Relaxed structures: CsCaI3

One point defect at a time was put into CsCaI3: I vacancy; I interstitial. The perfect cell has 30 atoms. Its lattice was held, and the atoms relaxed.

A neutral I vacancy in CsCaI3 (R-3c), 30-atom cell, spin-polarized, relaxed in HSE06:
{"group": "C2", "cell": {"a": 15.226, "b": 8.791, "c": 21.081, "beta": 90.0}, "sites": [["Ca", "4c", 0.0171, 0.6705, 0.2467], ["Ca", "4c", 0.146, 0.1666, 0.9246], ["Ca", "4c", 0.1717, 0.1674, 0.4159], ["Cs", "2a", 0, 0.6417, 0], ["Cs", "2b", 0, 0.656, 0.5], ["Cs", "4c", 0.1557, 0.1846, 0.6697], ["Cs", "4c", 0.1892, 0.1625, 0.1651], ["I", "2b", 0, 0.1851, 0.5], ["I", "4c", 0.0373, 0.3841, 0.8348], ["I", "4c", 0.0692, 0.9717, 0.3172], ["I", "4c", 0.0775, 0.8773, 0.8536], ["I", "4c", 0.1121, 0.4665, 0.3471], ["I", "4c", 0.1578, 0.6496, 0.6712], ["I", "4c", 0.1967, 0.6922, 0.174], ["I", "4c", 0.2288, 0.8653, 0.484], ["I", "4c", 0.2321, 0.4457, 0.995]]}

A neutral I vacancy in CsCaI3 (R-3c), 30-atom cell, spin-polarized, relaxed in PBEsol:
{"group": "C2", "cell": {"a": 14.972, "b": 8.644, "c": 20.52, "beta": 90.0}, "sites": [["Ca", "4c", 0.0187, 0.3367, 0.7467], ["Ca", "4c", 0.1445, 0.8329, 0.4256], ["Ca", "4c", 0.1726, 0.8338, 0.9161], ["Cs", "2a", 0, 0.3194, 0], ["Cs", "2b", 0, 0.3082, 0.5], ["Cs", "4c", 0.1537, 0.8539, 0.1708], ["Cs", "4c", 0.1921, 0.8284, 0.6655], ["I", "2a", 0, 0.8544, 0], ["I", "4c", 0.0345, 0.0485, 0.335], ["I", "4c", 0.0692, 0.6415, 0.8158], ["I", "4c", 0.0788, 0.5428, 0.3534], ["I", "4c", 0.1166, 0.1362, 0.8475], ["I", "4c", 0.1554, 0.3134, 0.1702], ["I", "4c", 0.1978, 0.3642, 0.6731], ["I", "4c", 0.2267, 0.527, 0.9821], ["I", "4c", 0.2301, 0.1121, 0.4964]]}

A neutral I vacancy in CsCaI3 (R-3c), 30-atom cell, spin-polarized, relaxed in r2SCAN:
{"group": "C2", "cell": {"a": 15.183, "b": 8.766, "c": 20.973, "beta": 90.0}, "sites": [["Ca", "4c", 0.0176, 0.33, 0.7535], ["Ca", "4c", 0.1451, 0.8334, 0.0745], ["Ca", "4c", 0.172, 0.833, 0.584], ["Cs", "2a", 0, 0.3548, 0], ["Cs", "2b", 0, 0.3441, 0.5], ["Cs", "4c", 0.1547, 0.8166, 0.3296], ["Cs", "4c", 0.1904, 0.8358, 0.8338], ["I", "2b", 0, 0.8155, 0.5], ["I", "4c", 0.038, 0.615, 0.1647], ["I", "4c", 0.0706, 0.031, 0.6822], ["I", "4c", 0.0772, 0.1197, 0.1476], ["I", "4c", 0.1125, 0.5355, 0.6538], ["I", "4c", 0.1568, 0.3494, 0.3292], ["I", "4c", 0.1962, 0.3081, 0.8272], ["I", "4c", 0.2297, 0.1343, 0.516], ["I", "4c", 0.2322, 0.5556, 0.0044]]}

A neutral I interstitial in CsCaI3 (R-3c), 30-atom cell, spin-polarized, relaxed in HSE06 (doubtful: the cell, or its vacuum, may be too small for this result):
31
Lattice="-8.7909 0 0 4.3955 -7.6132 0 0 0 21.0809" pbc="T T T"
I -3.82 -4.989 1.582
I -6.541 -1.549 1.68
Cs 0.16 -5.045 1.914
I -2.231 -0.811 1.944
Ca -4.222 -2.578 3.565
Cs -4.088 -7.511 4.685
I -6.331 -4.215 5.205
I -1.864 -3.699 5.282
I -4.81 -0.065 5.33
Ca 0.248 -5.245 7.238
I 2.682 -7.56 7.746
Cs -4.247 -2.623 8.397
I 0.411 -2.278 8.558
I -2.185 -5.944 9.119
I 1.921 -4.814 9.963
Ca 4.146 -7.298 10.597
I -2.618 -1.385 11.787
I -7.073 -1.303 12.495
Cs -0.643 -4.734 12.66
I -4.508 -5.254 12.99
Ca -4.589 -2.333 14.062
I 0.3 -7.183 15.456
I -2.243 -3.406 15.989
Cs -0.127 -0.019 15.989
I -6.605 -3.202 16.292
Ca -0.024 -4.969 17.592
I -2.127 -6.815 19.025
I 2.27 -6.251 19.338
Cs -4.354 -2.54 19.428
I -0.441 -2.799 19.766
Ca -8.718 -0.027 21.046

A neutral I interstitial in CsCaI3 (R-3c), 30-atom cell, spin-polarized, relaxed in PBEsol (doubtful: the cell, or its vacuum, may be too small for this result):
31
Lattice="-8.6442 0 0 4.3221 -7.4861 0 0 0 20.5198" pbc="T T T"
I -3.705 -4.919 1.557
I -6.446 -1.577 1.632
Cs 0.167 -4.96 1.873
I -2.222 -0.777 1.857
Ca -4.143 -2.526 3.474
Cs -4.042 -7.444 4.563
I -6.197 -4.174 5.059
I -1.778 -3.561 5.138
I -4.746 -0.012 5.156
Ca 0.241 -5.11 7.071
I 2.577 -7.392 7.543
Cs -4.192 -2.581 8.111
I 0.457 -2.185 8.276
I -2.171 -5.796 8.888
I 1.927 -4.709 9.758
Ca 4.065 -7.195 10.303
I -2.606 -1.404 11.419
I -7 -1.315 12.174
Cs -0.684 -4.656 12.315
I -4.469 -5.216 12.696
Ca -4.521 -2.305 13.675
I 0.349 -7.066 15.012
I -2.229 -3.365 15.573
Cs -0.138 -0.064 15.617
I -6.493 -3.111 15.888
Ca -0.014 -4.893 17.111
I -2.036 -6.75 18.519
I 2.275 -6.087 18.827
Cs -4.275 -2.533 18.946
I -0.461 -2.757 19.242
Ca -8.555 -0.027 20.485

A neutral I interstitial in CsCaI3 (R-3c), 30-atom cell, spin-polarized, relaxed in r2SCAN (doubtful: the cell, or its vacuum, may be too small for this result):
31
Lattice="-8.7661 0 0 4.383 -7.5917 0 0 0 20.9734" pbc="T T T"
I -3.817 -4.97 1.573
I -6.523 -1.542 1.666
Cs 0.148 -5.047 1.893
I -2.228 -0.825 1.923
Ca -4.219 -2.564 3.547
Cs -4.083 -7.512 4.667
I -6.32 -4.205 5.164
I -1.864 -3.664 5.262
I -4.799 -0.039 5.285
Ca 0.242 -5.201 7.207
I 2.649 -7.511 7.704
Cs -4.254 -2.598 8.345
I 0.453 -2.234 8.467
I -2.176 -5.902 9.084
I 1.933 -4.801 9.94
Ca 4.138 -7.286 10.529
I -2.601 -1.393 11.723
I -7.035 -1.31 12.411
Cs -0.628 -4.739 12.616
I -4.503 -5.265 12.939
Ca -4.57 -2.344 13.984
I 0.293 -7.193 15.4
I -2.248 -3.417 15.915
Cs -0.123 -0.03 15.933
I -6.59 -3.212 16.196
Ca -0.023 -4.961 17.504
I -2.115 -6.784 18.946
I 2.258 -6.233 19.247
Cs -4.336 -2.522 19.334
I -0.431 -2.783 19.655
Ca -8.695 -0.024 20.945
